Relaxed structures: GaSCl

The crystal structure of GaSCl was changed from R3m to P21/m or P3m1. The composition was held, and the atoms and the lattice relaxed within each structure's symmetry.

GaSCl (P21/m), relaxed in HSE06+D3 (VASP):
{"group": "P2_1/m", "cell": {"a": 5.583, "b": 3.663, "c": 7.547, "beta": 90.48}, "sites": [["Cl", "2e", 0.2688, 0.25, 0.6195], ["Ga", "2e", 0.0295, 0.25, 0.836], ["S", "2e", 0.2147, 0.25, 0.1193]]}

GaSCl (P21/m), relaxed in rev-vdW-DF2 (VASP):
{"group": "P2_1/m", "cell": {"a": 5.295, "b": 3.67, "c": 7.42, "beta": 91.29}, "sites": [["Cl", "2e", 0.2723, 0.25, 0.6078], ["Ga", "2e", 0.0237, 0.25, 0.8314], ["S", "2e", 0.2362, 0.25, 0.1189]]}

GaSCl (P21/m), relaxed in r2SCAN+D3(BJ) (VASP):
{"group": "P2_1/m", "cell": {"a": 5.319, "b": 3.651, "c": 7.375, "beta": 91.19}, "sites": [["Cl", "2e", 0.2697, 0.25, 0.6091], ["Ga", "2e", 0.0226, 0.25, 0.8317], ["S", "2e", 0.2319, 0.25, 0.1189]]}

GaSCl (P3m1), relaxed in HSE06+D3 (VASP):
{"group": "P3m1", "cell": {"a": 3.643, "c": 6.296}, "sites": [["Cl", "1a", 0, 0, 0.6691], ["Ga", "1a", 0, 0, 0.0055], ["S", "1b", "1/3", "2/3", 0.1614]]}

GaSCl (P3m1), relaxed in rev-vdW-DF2 (VASP):
{"group": "P3m1", "cell": {"a": 3.647, "c": 6.133}, "sites": [["Cl", "1a", 0, 0, 0.6578], ["Ga", "1a", 0, 0, 0.0066], ["S", "1b", "1/3", "2/3", 0.1716]]}

GaSCl (P3m1), relaxed in r2SCAN+D3(BJ) (VASP):
{"group": "P3m1", "cell": {"a": 3.627, "c": 6.136}, "sites": [["Cl", "1a", 0, 0, 0.6611], ["Ga", "1a", 0, 0, 0.007], ["S", "1b", "1/3", "2/3", 0.1679]]}
